Relaxed structures: Pt2STe

A second layer was laid on a sheet of Pt2STe, in different stackings. The atoms and the in-plane lattice relaxed, and the threefold axis kept the layers from sliding.

A sheet of Pt2STe, relaxed in PBE+D3(BJ) (VASP):
4
Lattice="3.7415 0 0 -1.8708 3.2402 0 0 0 16.9309" pbc="T T F"
S 0 0 6.507
Pt 1.871 1.08 7.386
Pt 0 2.16 9.028
Te 0 0 10.466

A sheet of Pt2STe, two layers, parallel, S over Pt, relaxed in PBE+D3(BJ) (VASP):
8
Lattice="3.7427 0 0 -1.8714 3.2413 0 0 0 23.811" pbc="T T F"
S 0 0 6.497
Pt 1.871 1.08 7.378
Pt 0 2.161 9.025
Te 0 0 10.453
S 0 2.161 13.33
Pt 0 0 14.244
Pt 1.871 1.08 15.863
Te 0 2.161 17.297

A sheet of Pt2STe, two layers, parallel, S over Te, relaxed in PBE+D3(BJ) (VASP) (doubtful):
8
Lattice="3.7726 0 0 -1.8863 3.2672 0 0 0 24.511" pbc="T T F"
S 0 0 6.847
Pt 1.886 1.089 7.715
Pt 0 2.178 9.338
Te 0 0 10.737
S 0 0 13.761
Pt 1.886 1.089 14.62
Pt 0 2.178 16.223
Te 0 0 17.644

A sheet of Pt2STe, two layers, turned 180°, S over Pt, relaxed in PBE+D3(BJ) (VASP):
8
Lattice="3.7476 0 0 -1.8738 3.2455 0 0 0 23.811" pbc="T T F"
S 0 0 6.634
Pt 1.874 1.082 7.501
Pt 0 2.164 9.146
Te 0 0 10.573
S 0 2.164 13.211
Pt 1.874 1.082 14.119
Pt 0 0 15.736
Te 0 2.164 17.165

A sheet of Pt2STe, two layers, turned 180°, S over Te, relaxed in PBE+D3(BJ) (VASP):
8
Lattice="3.7841 0 0 -1.8921 3.2772 0 0 0 24.511" pbc="T T F"
S 0 0 6.941
Pt 1.892 1.092 7.829
Pt 0 2.185 9.441
Te 0 0 10.811
S 0 0 13.684
Pt 0 2.185 14.524
Pt 1.892 1.092 16.121
Te 0 0 17.535
